Relaxed structures: TaWS4

In TaWS4, every Ta atom was replaced by V, Nb or Re. Each began in the structure of TaWS4, and the atoms and the lattice relaxed within its symmetry.

NbWS4 (P-3m1), relaxed in PBE+D3(BJ) (VASP):
{"group": "P-3m1", "cell": {"a": 3.224, "c": 23.985}, "sites": [["Nb", "2d", "1/3", "2/3", 0.8753], ["S", "2d", "1/3", "2/3", 0.0585], ["S", "2d", "1/3", "2/3", 0.1911], ["S", "2d", "1/3", "2/3", 0.5606], ["S", "2d", "1/3", "2/3", 0.6897], ["W", "2d", "1/3", "2/3", 0.3749]]}

ReWS4 (P-3m1), unstable to distortion according to a learned potential, relaxed in PBE+D3(BJ) (VASP):
{"group": "P-3m1", "cell": {"a": 3.156, "c": 23.913}, "sites": [["Re", "2d", "1/3", "2/3", 0.8772], ["S", "2d", "1/3", "2/3", 0.0568], ["S", "2d", "1/3", "2/3", 0.1869], ["S", "2d", "1/3", "2/3", 0.5609], ["S", "2d", "1/3", "2/3", 0.6926], ["W", "2d", "1/3", "2/3", 0.3733]]}

ReWS4 (P-3m1), held on the lattice of TaWS4, spin-polarized, relaxed in PBE+D3(BJ) (VASP):
{"group": "P-3m1", "cell": {"a": 3.227, "c": 24.09}, "sites": [["Re", "2d", "1/3", "2/3", 0.8779], ["S", "2d", "1/3", "2/3", 0.0592], ["S", "2d", "1/3", "2/3", 0.184], ["S", "2d", "1/3", "2/3", 0.5629], ["S", "2d", "1/3", "2/3", 0.6918], ["W", "2d", "1/3", "2/3", 0.3727]]}
